Relaxed structures: Cu2ZnSnS4

One point defect at a time was put into Cu2ZnSnS4: Sn vacancy; S-on-Sn antisite. The perfect cell has 32 atoms. Its lattice was held, and the atoms relaxed.

A neutral S-on-Sn antisite in Cu2ZnSnS4 (I-4), 32-atom cell, relaxed in PBEsol (GPAW):
32
Lattice="0 5.3824 -5.3824 0 -5.3824 -5.3824 -10.7677 0 5.3824" pbc="T T T"
Cu -0.03 -0.01 -10.708
Sn -0.018 -2.675 -8.066
Sn -0.01 2.677 -8.052
Cu -2.799 -0.039 -7.943
S -4.144 -1.401 -6.698
S -1.439 1.269 -6.646
S -5.397 -0.173 -5.39
Zn -2.706 -2.686 -5.323
Zn -2.751 2.674 -5.304
S -6.65 -1.46 -4.134
S -1.391 -1.235 -4.063
S -9.361 1.316 -4.138
S -1.457 4.162 -4.015
S -4.001 -4.023 -3.93
S -3.954 1.438 -3.834
Zn -8.007 -0.017 -2.79
Cu -5.407 -2.693 -2.698
Cu -2.69 0.038 -2.662
Cu -5.382 2.694 -2.704
S -6.841 -3.838 -1.457
S -3.975 -1.403 -1.428
S -6.787 1.4 -1.408
S -9.35 -1.251 -1.309
S -9.394 4.116 -1.251
S -1.388 1.285 -1.244
Cu -8.083 -2.666 -0.036
Cu -10.766 0 -0.024
Sn -5.398 -0.037 0.004
Cu -8.078 2.696 -0.035
S -9.399 1.331 1.232
S -6.823 -1.417 1.423
Zn -8.077 0.083 2.715
